Tetragonal Mn5FeAu2N2 from first principles

Mn5FeAu2N2 was built from Co3AuN (Pm-3m) by replacing 16.7% of the Co by Fe in an ordered pattern, then replacing Co by Mn.

Structure relaxed by r2SCAN in the program VASP. Relaxed separately: PBEsol (VASP) and the machine-learned potential PET-OMat-S.

Computing times, on virtual CPUs of a shared Intel Xeon server
Method | k-points | One run
r2SCAN (VASP) | 8×8×8 | not given
PBEsol (VASP) | 8×8×8 | not given
v2-sregTM (VASP) | 8×8×8 | not given
HSE06 (VASP) | 4×4×4 | not given
PET-OMat-S | n/a | under 1 s on 1 CPU
PBEsol+DMFT (w2dynamics) | 8×8×8 | 23 min on 8 CPUs
One run is the wall time to compute the 10-atom cell from scratch, at fixed geometry with those k-points, plus any analysis of its bands, orbitals and charges, which differs between methods. DMFT's k-points and times are for primitive cells, which can have fewer atoms, and one run covers its bands and all the iterations of its loop.

r2SCAN tends to overstate a metal's moments. The formation energy's elemental references include antiferromagnetic fcc Mn. The density of states is a broadened average over interpolated bands, and can be 20% or more from the value at the Fermi level itself. The spins were started parallel, and another order may lie lower.

data_Mn5FeAu2N2
_symmetry_space_group_name_H-M 'I4/mmm'
_symmetry_Int_Tables_number 139
_cell_length_a 5.679
_cell_length_b 5.679
_cell_length_c 7.939
_cell_angle_alpha 90
_cell_angle_beta 90
_cell_angle_gamma 90
loop_
_atom_site_label
_atom_site_fract_x
_atom_site_fract_y
_atom_site_fract_z
N1 0 0 0.249
Fe1 0 0 0.5
Mn1 0 0 0
Mn2 0.25 0.25 0.25
Au1 0 0.5 0

Property | Method and value
Formation energy (eV/atom) | r2SCAN gives −0.461, PBEsol gives −0.232, PET-OMat-S gives −0.260
Spin moment per atom (μB) | r2SCAN gives 2.12, PBEsol gives 1.79
Volume per atom (Å³) | r2SCAN gives 12.80, PBEsol gives 11.87, PET-OMat-S gives 12.44
Bulk modulus (GPa) | PET-OMat-S gives 137
Density of states at E_F (states/eV per atom) | r2SCAN gives 0.29, PBEsol gives 0.87

It has no band gap in r2SCAN, and the states at the Fermi level are mainly Mn d and Fe d. Dynamical mean-field theory (PBEsol+DMFT in w2dynamics; U = 7.2 eV and J = 0.82 eV on Fe d; U = 6.8 eV and J = 0.76 eV on Mn d; a static U of 6 eV on N p) describes the paramagnet at 600 K. Such results depend on U and J, and some true Mott insulators stay metals. The paramagnet is a bad metal, in which d electrons of Mn scatter too strongly to form quasiparticles, so it has no mass enhancement. It has unscreened d moments of up to 3.5 μB.

At 0 K, PET-OMat-S finds no imaginary vibration in a supercell of 80 atoms.